MoNi3Cu2Pd2 (Pmm2)

This crystal was modelled from CoNi3Cu4 (P-4m2; itself made from PtNi3 by substitution) by replacing Co by Mo, then making a 1 + 1 superlattice of Cu and Pd (100) planes.

How was it computed?
r2SCAN: meta-GGA DFT (our DFT code), gave the structure
HSE06: hybrid DFT (our DFT code), at the r2SCAN geometry
PBEsol: plane-wave DFT (our DFT code), relaxed for itself

Computing times, on virtual CPUs of a shared AMD EPYC server
Method | k-points | One run
r2SCAN (our DFT code) | 10×10×5 | 2.3 min on 1 CPU
r2SCAN (VASP) | 10×10×5 | not given
PBEsol (our DFT code) | 10×10×5 | 83 s on 1 CPU
MS1 (VASP) | 10×10×5 | not given
r2SCAN+rVV10 (our DFT code) | 10×10×5 | 66 s on 1 CPU
HSE06 (our DFT code) | 10×10×5 | 1.8 min on 8 CPUs
HISS (our DFT code) | 10×10×5 | 92 s on 8 CPUs
One run is the wall time to compute the 8-atom cell from scratch, at fixed geometry with those k-points, plus any analysis of its bands, orbitals and charges, which differs between methods.

The properties listed below are for a state with no moment on Ni. HSE06 tends to make a metal's bands too wide and its moments too large, so a GGA is often nearer to measurement. The density of states is a broadened average over interpolated bands, and can be 20% or more from the value at the Fermi level itself.

What does the calculation predict?
Property | r2SCAN | HSE06 | PBEsol
Formation energy (eV/atom) | 0.121 | n/a | 0.078
Volume per atom (Å³) | 12.50 | n/a | 12.32
Density of states within 0.4 eV of E_F (states/eV per atom) | 0.99 | 0.61 | 1.05

It has no band gap in r2SCAN, and the states at the Fermi level are mainly Ni d and Mo d. It has none in HSE06 or HISS either. The force field EAM has no result, as it relaxes the crystal to another structure.

What is known of its stability?
At 0 K, the machine-learned potential PET-OMat-S finds no imaginary vibration in a supercell of 32 atoms. In r2SCAN it is unstable against its elements.

Where are the atoms?
data_MoNi3Cu2Pd2
_symmetry_space_group_name_H-M 'Pmm2'
_symmetry_Int_Tables_number 25
_cell_length_a 3.695
_cell_length_b 3.727
_cell_length_c 7.262
_cell_angle_alpha 90
_cell_angle_beta 90
_cell_angle_gamma 90
loop_
_atom_site_label
_atom_site_fract_x
_atom_site_fract_y
_atom_site_fract_z
Mo1 0 0 0.4951
Ni1 0.5 0 0.7388
Ni2 0.5 0.5 0.006
Ni3 0 0.5 0.2609
Pd1 0 0.5 0.7492
Pd2 0 0 0.0126
Cu1 0.5 0 0.2478
Cu2 0.5 0.5 0.4897